Relaxed structures: HfTiCSi

Biaxial strain was applied to HfTiCSi in the (001) plane. Positive strain is tensile. Indices refer to the conventional cell of the ordered crystal (Pmn21). The atoms and the rest of the lattice relaxed, so that the only stress is the imposed one.

HfTiCSi (Pmn21), relaxed in SCAN (VASP):
{"group": "Pmn2_1", "cell": {"a": 3.067, "b": 6.994, "c": 5.293}, "sites": [["C", "2a", 0, 0.6631, 0.7178], ["Hf", "2a", 0, 0.125, 0.3303], ["Si", "2a", 0, 0.2059, 0.8314], ["Ti", "2a", 0, 0.5223, 0.1205]]}

HfTiCSi (Pmn21), -2.4% biaxial strain in the (001) plane, relaxed in PBEsol (VASP):
{"group": "Pmn2_1", "cell": {"a": 2.967, "b": 6.788, "c": 5.117}, "sites": [["C", "2a", 0, 0.6764, 0.6729], ["Hf", "2a", 0, 0.1182, 0.3567], ["Si", "2a", 0, 0.2177, 0.8652], ["Ti", "2a", 0, 0.5368, 0.1052]]}

HfTiCSi (Pmn21), -2.4% biaxial strain in the (001) plane, relaxed in SCAN (VASP):
{"group": "Pmn2_1", "cell": {"a": 2.994, "b": 6.825, "c": 5.274}, "sites": [["C", "2a", 0, 0.6696, 0.7004], ["Hf", "2a", 0, 0.1213, 0.341], ["Si", "2a", 0, 0.2122, 0.8465], ["Ti", "2a", 0, 0.529, 0.1121]]}

HfTiCSi (Pmn21), -1.2% biaxial strain in the (001) plane, relaxed in PBEsol (VASP):
{"group": "Pmn2_1", "cell": {"a": 3.003, "b": 6.871, "c": 5.099}, "sites": [["C", "2a", 0, 0.675, 0.678], ["Hf", "2a", 0, 0.1189, 0.354], ["Si", "2a", 0, 0.217, 0.8612], ["Ti", "2a", 0, 0.5339, 0.1067]]}

HfTiCSi (Pmn21), -1.2% biaxial strain in the (001) plane, relaxed in SCAN (VASP):
{"group": "Pmn2_1", "cell": {"a": 3.031, "b": 6.909, "c": 5.284}, "sites": [["C", "2a", 0, 0.6664, 0.7094], ["Hf", "2a", 0, 0.123, 0.3357], ["Si", "2a", 0, 0.2097, 0.8391], ["Ti", "2a", 0, 0.5262, 0.1158]]}

HfTiCSi (Pmn21), +1.2% biaxial strain in the (001) plane, relaxed in PBEsol (VASP):
{"group": "Pmn2_1", "cell": {"a": 3.076, "b": 7.038, "c": 5.086}, "sites": [["C", "2a", 0, 0.6713, 0.6906], ["Hf", "2a", 0, 0.1212, 0.3465], ["Si", "2a", 0, 0.2146, 0.8513], ["Ti", "2a", 0, 0.5277, 0.1117]]}

HfTiCSi (Pmn21), +1.2% biaxial strain in the (001) plane, relaxed in SCAN (VASP):
{"group": "Pmn2_1", "cell": {"a": 3.104, "b": 7.077, "c": 5.288}, "sites": [["C", "2a", 0, 0.6579, 0.7243], ["Hf", "2a", 0, 0.1282, 0.3264], ["Si", "2a", 0, 0.2009, 0.8269], ["Ti", "2a", 0, 0.5225, 0.1224]]}

HfTiCSi (Pmn21), +2.4% biaxial strain in the (001) plane, relaxed in PBEsol (VASP):
{"group": "Pmn2_1", "cell": {"a": 3.113, "b": 7.122, "c": 5.097}, "sites": [["C", "2a", 0, 0.6688, 0.6982], ["Hf", "2a", 0, 0.123, 0.3417], ["Si", "2a", 0, 0.2126, 0.8453], ["Ti", "2a", 0, 0.5243, 0.1148]]}

HfTiCSi (Pmn21), +2.4% biaxial strain in the (001) plane, relaxed in SCAN (VASP):
{"group": "Pmn2_1", "cell": {"a": 3.141, "b": 7.161, "c": 5.306}, "sites": [["C", "2a", 0, 0.6475, 0.7367], ["Hf", "2a", 0, 0.1341, 0.3172], ["Si", "2a", 0, 0.1906, 0.8153], ["Ti", "2a", 0, 0.5267, 0.1307]]}

HfTiCSi (Pmn21), +2.4% biaxial strain in the (001) plane, other dimensions held, relaxed in PBEsol (VASP):
{"group": "Pmn2_1", "cell": {"a": 3.113, "b": 7.122, "c": 5.093}, "sites": [["C", "2a", 0, 0.669, 0.6977], ["Hf", "2a", 0, 0.1229, 0.342], ["Si", "2a", 0, 0.2128, 0.8456], ["Ti", "2a", 0, 0.5244, 0.1146]]}
